Crystal record: C14H14N4S4 (P-1)

C14H14N4S4 was built from C14H14N4O4 (P-1) by replacing O by S.

r2SCAN+D3(BJ): meta-GGA DFT (our DFT code), gave the structure
HSE06+D3(BJ): hybrid DFT (VASP), at the r2SCAN+D3(BJ) geometry

Computing times, on virtual CPUs of a shared AMD EPYC server
Method | k-points | One run
r2SCAN+D3(BJ) (our DFT code) | 5×3×3 | 90 s on 1 CPU
r2SCAN+D3(BJ) (VASP) | 5×3×3 | not given
r2SCAN+rVV10 (VASP) | 5×3×3 | not given
HISS (our DFT code) | 3×2×2 | 96 s on 1 CPU
HSE06+D3(BJ) (VASP) | 3×2×2 | not given
One run is the wall time to compute the 36-atom cell from scratch, at fixed geometry with those k-points, plus any analysis of its bands, orbitals and charges, which differs between methods.

An atom moved by 1.0 Å as the cell relaxed, so its bonds may not be those that it was built with. The formation energy's elemental references include diamond-cubic C and the S8 molecule.

Method | Band gap (eV) | Formation energy (eV/atom) | Volume per atom (Å³)
r2SCAN+D3(BJ) | 0.08 | 0.013 | 10.83
HSE06+D3(BJ) | 0.65 | n/a | n/a

The r2SCAN+D3(BJ) gap is so narrow that the bands may be crossed or inverted. The hybrid HISS in our DFT code disagrees on the band gap, giving 1.00 eV. The machine-learned potential SevenNet-l3i5+D3(BJ) has no result, as it relaxes the crystal to another structure.

At 0 K, rVV10 in our DFT code finds no imaginary vibration at the zone centre.

The crystal is triclinic, P-1 (No. 2), with a = 4.926 Å, b = 9.138 Å, c = 9.266 Å, α = 107.6°, β = 97.8°, γ = 95.1°. Its sites are H 2i (0.124, 0.137, 0.449), 2i (0.753, 0.281, 0.363), 2i (0.195, 0.450, 0.161), 2i (0.181, 0.394, 0.904), 2i (0.303, 0.197, 0.705), 2i (0.131, 0.131, 0.147), 2i (0.120, 0.019, 0.862); C 2i (0.040, 0.229, 0.529), 2i (0.160, 0.692, 0.516), 2i (0.247, 0.575, 0.402), 2i (0.129, 0.541, 0.248), 2i (0.074, 0.376, 0.789), 2i (0.275, 0.914, 0.115), 2i (0.053, 0.010, 0.084); N 2i (0.151, 0.264, 0.678), 2i (0.450, 0.484, 0.430); S 2i (0.563, 0.032, 0.699), 2i (0.654, 0.238, 0.023).